Relaxed structures: SrCl2

In SrCl2, every Sr atom was replaced by Ca or Ba. Each began in the structure of SrCl2, and the atoms and the lattice relaxed within its symmetry.

SrCl2 (Fm-3m), relaxed in AM05 (SIESTA):
{"group": "Fm-3m", "cell": {"a": 6.987}, "sites": [["Cl", "8c", 0.25, 0.25, 0.25], ["Sr", "4a", 0, 0, 0]]}

CaCl2 (Fm-3m), relaxed in PBE (VASP):
{"group": "Fm-3m", "cell": {"a": 6.748}, "sites": [["Ca", "4a", 0, 0, 0], ["Cl", "8c", 0.25, 0.25, 0.25]]}

BaCl2 (Fm-3m), relaxed in PBE (VASP):
{"group": "Fm-3m", "cell": {"a": 7.371}, "sites": [["Ba", "4a", 0, 0, 0], ["Cl", "8c", 0.25, 0.25, 0.25]]}

BaCl2 (Fm-3m), relaxed in AM05 (SIESTA):
{"group": "Fm-3m", "cell": {"a": 7.311}, "sites": [["Ba", "4a", 0, 0, 0], ["Cl", "8c", 0.25, 0.25, 0.25]]}

CaCl2 (Fm-3m), held on the lattice of SrCl2, relaxed in PBE (VASP):
{"group": "Fm-3m", "cell": {"a": 7.046}, "sites": [["Ca", "4a", 0, 0, 0], ["Cl", "8c", 0.25, 0.25, 0.25]]}

CaCl2 (Fm-3m), held on the lattice of SrCl2, relaxed in PBE+D3(BJ) (Quantum ESPRESSO):
{"group": "Fm-3m", "cell": {"a": 6.955}, "sites": [["Ca", "4a", 0, 0, 0], ["Cl", "8c", 0.25, 0.25, 0.25]]}

CaCl2 (Fm-3m), held on the lattice of SrCl2, relaxed in AM05 (SIESTA):
{"group": "Fm-3m", "cell": {"a": 6.987}, "sites": [["Ca", "4a", 0, 0, 0], ["Cl", "8c", 0.25, 0.25, 0.25]]}
